Relaxed structures: Zr3SSe3Te2

In Zr3SSe3Te2, one Zr atom in 12 (site 3 of 3) was replaced by Sc or Nb. All runs used one cell of 36 atoms, in which the atoms and the lattice relaxed.

Zr3SSe3Te2 (P3m1), relaxed in rVV10:
{"group": "P3m1", "cell": {"a": 3.856, "c": 19.077}, "sites": [["S", "1b", "1/3", "2/3", 0.7441], ["Se", "1b", "1/3", "2/3", 0.0876], ["Se", "1c", "2/3", "1/3", 0.244], ["Se", "1c", "2/3", "1/3", 0.5881], ["Te", "1b", "1/3", "2/3", 0.4249], ["Te", "1c", "2/3", "1/3", 0.9067], ["Zr", "1a", 0, 0, 0.0074], ["Zr", "1a", 0, 0, 0.3243], ["Zr", "1a", 0, 0, 0.6729]]}

Sc substituting for Zr (site 3 of 3) in Zr3SSe3Te2 (P3m1), 1 in 12, relaxed in r2SCAN+D3(BJ):
{"group": "P3m1", "cell": {"a": 7.647, "c": 18.735}, "sites": [["S", "1c", "2/3", "1/3", 0.7443], ["S", "3d", 0.1686, 0.3372, 0.7431], ["Sc", "1a", 0, 0, 0.6719], ["Se", "1b", "1/3", "2/3", 0.2465], ["Se", "1b", "1/3", "2/3", 0.5869], ["Se", "1c", "2/3", "1/3", 0.0855], ["Se", "3d", 0.1667, 0.3333, 0.0856], ["Se", "3d", 0.3334, 0.1667, 0.2465], ["Se", "3d", 0.335, 0.1675, 0.5887], ["Te", "1b", "1/3", "2/3", 0.9046], ["Te", "1c", "2/3", "1/3", 0.4277], ["Te", "3d", 0.1665, 0.3331, 0.4275], ["Te", "3d", 0.3331, 0.1666, 0.9046], ["Zr", "1a", 0, 0, 0.0054], ["Zr", "1a", 0, 0, 0.3267], ["Zr", "3d", 0.0001, 0.5, 0.0053], ["Zr", "3d", 0.0004, 0.5002, 0.672], ["Zr", "3d", 0.5001, 0.0001, 0.3268]]}

Sc substituting for Zr (site 3 of 3) in Zr3SSe3Te2 (P3m1), 1 in 12, relaxed in rVV10:
{"group": "P3m1", "cell": {"a": 7.717, "c": 18.826}, "sites": [["S", "1c", "2/3", "1/3", 0.7451], ["S", "3d", 0.1684, 0.3369, 0.744], ["Sc", "1a", 0, 0, 0.6726], ["Se", "1b", "1/3", "2/3", 0.2449], ["Se", "1b", "1/3", "2/3", 0.586], ["Se", "1c", "2/3", "1/3", 0.0869], ["Se", "3d", 0.1667, 0.3333, 0.087], ["Se", "3d", 0.3334, 0.1667, 0.2448], ["Se", "3d", 0.3345, 0.1673, 0.5879], ["Te", "1b", "1/3", "2/3", 0.9034], ["Te", "1c", "2/3", "1/3", 0.4287], ["Te", "3d", 0.1665, 0.333, 0.4285], ["Te", "3d", 0.3331, 0.1666, 0.9034], ["Zr", "1a", 0, 0, 0.0057], ["Zr", "1a", 0, 0, 0.3262], ["Zr", "3d", 0.0001, 0.5, 0.0056], ["Zr", "3d", 0.0004, 0.5002, 0.6725], ["Zr", "3d", 0.5001, 0.0001, 0.3264]]}

Nb substituting for Zr (site 3 of 3) in Zr3SSe3Te2 (P3m1), 1 in 12, relaxed in r2SCAN+D3(BJ):
{"group": "P3m1", "cell": {"a": 7.598, "c": 19.03}, "sites": [["Nb", "1a", 0, 0, 0.6686], ["S", "1c", "2/3", "1/3", 0.7444], ["S", "3d", 0.1611, 0.3221, 0.7427], ["Se", "1b", "1/3", "2/3", 0.2454], ["Se", "1b", "1/3", "2/3", 0.5898], ["Se", "1c", "2/3", "1/3", 0.0862], ["Se", "3d", 0.1668, 0.3337, 0.0863], ["Se", "3d", 0.3276, 0.1638, 0.5895], ["Se", "3d", 0.3335, 0.1668, 0.2453], ["Te", "1b", "1/3", "2/3", 0.9071], ["Te", "1c", "2/3", "1/3", 0.4244], ["Te", "3d", 0.1665, 0.3331, 0.4243], ["Te", "3d", 0.3328, 0.1664, 0.9074], ["Zr", "1a", 0, 0, 0.0071], ["Zr", "1a", 0, 0, 0.3247], ["Zr", "3d", 0, 0.5, 0.3249], ["Zr", "3d", 0.0015, 0.5008, 0.6738], ["Zr", "3d", 0.5, 0.0001, 0.0067]]}

Nb substituting for Zr (site 3 of 3) in Zr3SSe3Te2 (P3m1), 1 in 12, relaxed in rVV10:
{"group": "P3m1", "cell": {"a": 7.658, "c": 19.093}, "sites": [["Nb", "1a", 0, 0, 0.6683], ["S", "1c", "2/3", "1/3", 0.7455], ["S", "3d", 0.1614, 0.3227, 0.744], ["Se", "1b", "1/3", "2/3", 0.2438], ["Se", "1b", "1/3", "2/3", 0.5884], ["Se", "1c", "2/3", "1/3", 0.0877], ["Se", "3d", 0.1669, 0.3337, 0.0878], ["Se", "3d", 0.3282, 0.1641, 0.588], ["Se", "3d", 0.3336, 0.1668, 0.2437], ["Te", "1b", "1/3", "2/3", 0.9053], ["Te", "1c", "2/3", "1/3", 0.4261], ["Te", "3d", 0.1665, 0.333, 0.426], ["Te", "3d", 0.3327, 0.1664, 0.9056], ["Zr", "1a", 0, 0, 0.0072], ["Zr", "1a", 0, 0, 0.3245], ["Zr", "3d", 0.0021, 0.501, 0.6744], ["Zr", "3d", 0.5, 0, 0.3248], ["Zr", "3d", 0.5, 0.0001, 0.0067]]}
